Orthorhombic BaSrFe2Rh2P4 from first principles

This crystal was built from BaMnRhP2 (I-4m2) by replacing Mn by Fe, then replacing 50% of the Ba by Sr in an ordered pattern.

How was it computed?
r2SCAN: meta-GGA DFT (our DFT code), gave the structure
HSE06: hybrid DFT (our DFT code), relaxed for itself
PBEsol: plane-wave DFT (our DFT code), relaxed for itself
SevenNet-0: machine-learned potential, relaxed for itself

Computing times, on virtual CPUs of a shared AMD EPYC server
Method | k-points | One run
r2SCAN (our DFT code) | 6×6×6 | 1.8 min on 1 CPU
r2SCAN (VASP) | 6×6×6 | not given
PBEsol (our DFT code) | 6×6×6 | 72 s on 1 CPU
r2SCAN (our DFT code, second run) | 6×6×6 | 2.1 min on 2 CPUs
HSE06 (our DFT code) | 6×6×6 | 1.8 min on 6 CPUs
SevenNet-0 | n/a | under 1 s on 1 CPU
PBEsol+DMFT (w2dynamics) | 8×6×8 | not given
One run is the wall time to compute the 10-atom cell from scratch, at fixed geometry with those k-points, plus any analysis of its bands, orbitals and charges, which differs between methods. DMFT's k-points and times are for primitive cells, which can have fewer atoms, and one run covers its bands and all the iterations of its loop.

The properties listed below are for a state with no moment on Fe. The formation energy's elemental references include orthorhombic P. HSE06 tends to make a metal's bands too wide and its moments too large, so a GGA is often nearer to measurement. The density of states is a broadened average over interpolated bands, and can be 20% or more from the value at the Fermi level itself.

Where are the atoms?
Orthorhombic, C222 (No. 21), with a = 5.469 Å, b = 12.221 Å, c = 5.469 Å
P 4h (0, 0.1540, 1/2), 4g (0, 0.3479, 0)
Fe 4k (1/4, 1/4, 0.249)
Rh 4k (1/4, 3/4, 0.248)
Sr 2a (0, 0, 0)
Ba 2c (0, 1/2, 1/2)

What is known of its stability?
At 0 K, r2SCAN finds no imaginary vibration at the zone centre, though SevenNet-0 finds a vibration that is very soft or unstable. Its r2SCAN energy of mixing from BaFeRhP2 and SrFeRhP2 in the I-4m2 structure is +8 meV/atom.

What does the calculation predict?
Property | r2SCAN | HSE06 | PBEsol | SevenNet-0
Formation energy (eV/atom) | −0.897 | −0.738 | −0.961 | −0.904
Volume per atom (Å³) | 18.28 | 17.96 | 17.70 | 18.74
Bulk modulus (GPa) | n/a | 99 | 99 | n/a
Density of states within 0.4 eV of E_F (states/eV per atom) | 0.40 | 0.26 | 0.45 | n/a
Shear modulus (GPa) | n/a | 61 | 57 | n/a
Debye temperature from elasticity (K) | n/a | 396 | 384 | n/a

It has no band gap in r2SCAN. It has none in HSE06 either. Dynamical mean-field theory (PBEsol+DMFT in w2dynamics; U = 6.6 eV and J = 0.82 eV on Fe d; U = 4.5 eV and J = 0.67 eV on Rh d; a static U of 2 eV on P p) describes the paramagnet at 600 K. Such results depend on U and J, and some true Mott insulators stay metals. The paramagnet is a Fermi liquid. It has a mass enhancement of 1.2 and no large unscreened d moment.